Ca2La2Pd2CuAg (Cm)

This crystal was derived from CaLaPdCu (Amm2) by replacing 50% of the Cu by Ag in an ordered pattern.

How was it computed?
Structure relaxed by r2SCAN in our DFT code. Relaxed separately: the hybrid HSE06 (our DFT code), PBEsol (our DFT code) and the machine-learned potential PET-OMat-S.

Computing times, on virtual CPUs of a shared AMD EPYC server
Method | k-points | One run
r2SCAN (our DFT code) | 8×7×7 | 3.9 min on 1 CPU
PBEsol (our DFT code) | 8×7×7 | 2.2 min on 1 CPU
r2SCAN+SOC (our DFT code) | 8×7×7 | 2.5 min on 12 CPUs
MS0 (VASP) | 8×7×7 | not given
HISS (our DFT code) | 7×6×6 | 1.8 min on 8 CPUs
HSE06 (our DFT code) | 7×6×6 | 1.7 min on 8 CPUs
PET-OMat-S | n/a | under 1 s on 1 CPU
One run is the wall time to compute the 8-atom cell from scratch, at fixed geometry with those k-points, plus any analysis of its bands, orbitals and charges, which differs between methods.

HSE06 tends to make a metal's bands too wide and its moments too large, so a GGA is often nearer to measurement. The density of states is a broadened average over interpolated bands, and can be 20% or more from the value at the Fermi level itself.

Where are the atoms?
The crystal is monoclinic (Cm). Its primitive cell in POSCAR format:
Ca2La2Pd2CuAg
1.0
0 -2.0227 -5.629
-4.45 4.0435 0.0007
4.45 4.0435 0.0007
Ca Ag Cu Pd La
2 1 1 2 2
Direct
0.0004 0.0007 0.0002
0.0004 0.5002 0.5007
0.1173 0.5324 0.0324
0.142 0.0325 0.5325
0.4353 0.8648 0.8523
0.4353 0.3523 0.3648
0.5427 0.3838 0.8838
0.5592 0.8913 0.3913

What does the calculation predict?
Property | r2SCAN | HSE06 | PBEsol | PET-OMat-S
Formation energy (eV/atom) | −0.508 | −0.556 | −0.464 | −0.519
Volume per atom (Å³) | 25.32 | 25.92 | 24.32 | 25.65
Bulk modulus (GPa) | 53 | 49 | 55 | 48
Density of states within 0.4 eV of E_F (states/eV per atom) | 0.65 | 0.57 | 0.68 | n/a
Shear modulus (GPa) | 19 | 19 | 21 | 18
Debye temperature from elasticity (K) | 201 | 202 | 208 | 194

It has no band gap in r2SCAN. It has none in HISS or HSE06 either.

What is known of its stability?
At 0 K, PBEsol finds no imaginary vibration at the zone centre. Its r2SCAN energy of mixing from CaLaPdCu and CaLaPdAg in the Amm2 structure is +3 meV/atom.